Tetragonal Fe2CuSb from first principles

The starting structure is that of Fe2NiP (I-4), with Ni replaced by Cu, and P replaced by Sb.

VASP relaxed the atoms and the lattice in PBE, with PBE PAW potentials (Fe_pv, Cu, Sb), a 520 eV cutoff, Gaussian smearing of 0.1 eV and 6×6×6 k-points along the computed cell's own vectors. The spins are collinear and spin–orbit coupling is left out, so no moment has an orbital part. An atom's moment is the part within a sphere round it, so the atoms' moments needn't add up to the cell's. In a test, such moments on V to Ni lay typically 0.2 to 0.4 μB from measured ordered moments. In a test, a search of spin orders like the one below ended with antiparallel spins for three in four known antiferromagnets, and with parallel ones for seven in eight ferromagnets.

Computing times, on virtual CPUs of a shared server
Method | k-points | Work | Runs | Total CPU time
PBE (VASP) | 6×6×6 | 1 cell of 16 atoms, relaxed | 5 | 5.2 h
A total includes any relaxation, mostly from another method's geometry, and further runs for band edges, spin states, other properties or references, whose cells and meshes can differ.

The PBE formation energy is against the pure elements, each relaxed by the same method, and has no fitted corrections. In a test on known compounds, such values lay typically 0.05 eV per atom from measured enthalpies, and over 0.18 in one case of ten.

The crystal is tetragonal, I-42m (No. 121), with a = 9.542 Å, c = 5.313 Å. These and the sites are of the conventional cell, and the computed one has 16 atoms.

Element | Site | Position | Spin moment in PBE (μB)
Fe | 8i | 0.0898, 0.0898, 0.1631 | 2.45
Fe | 8f | 0, 0.3275, 0 | 2.38
Cu | 8i | 0.2783, 0.2783, 0.3042 | 0.03
Sb | 8g | 0.2206, 1/2, 0 | −0.04

Net spin moment of the 16-atom cell: PBE gives 19.19 μB
Formation energy: PBE gives 0.221 eV/atom
Volume: PBE gives 15.12 Å³ per atom

In PBE the state given has parallel spins, and no gap or one of under 0.1 eV. Its spins started with sizes of 3 μB on Fe. The crystal was first relaxed from a start with parallel spins, and two other patterns of signs were then tried at that geometry. The first state is the one given. The nearest other had antiparallel spins that don't cancel, with a net moment of 14.35 μB for this cell, and lay 37 meV per atom of Fe above it. An order that wasn't tried may lie lower. The relaxation kept the symmetry of the atoms and their starting spins. Any distortions of under 0.02 Å were then averaged out. The crystal started in the space group I-4 and ended in I-42m.

As the formation energy is positive, the crystal is unstable against its elements in this method.